Relaxed structures: YSc3In3N7

In YSc3In3N7, every In atom was replaced by Al or Ga. Each began in the structure of YSc3In3N7, and the atoms and the lattice relaxed within its symmetry.

YSc3Ga3N7 (R3m), held on the lattice of YSc3In3N7, relaxed in PBEsol (VASP):
{"group": "R3m", "cell": {"a": 3.274, "c": 55.268}, "sites": [["Ga", "3a", 0, 0, 0.4288], ["Ga", "3a", 0, 0, 0.5699], ["Ga", "3a", 0, 0, 0.7162], ["N", "3a", 0, 0, 0.0718], ["N", "3a", 0, 0, 0.2134], ["N", "3a", 0, 0, 0.3598], ["N", "3a", 0, 0, 0.4988], ["N", "3a", 0, 0, 0.6452], ["N", "3a", 0, 0, 0.784], ["N", "3a", 0, 0, 0.9249], ["Sc", "3a", 0, 0, 0.0034], ["Sc", "3a", 0, 0, 0.1416], ["Sc", "3a", 0, 0, 0.857], ["Y", "3a", 0, 0, 0.2852]]}
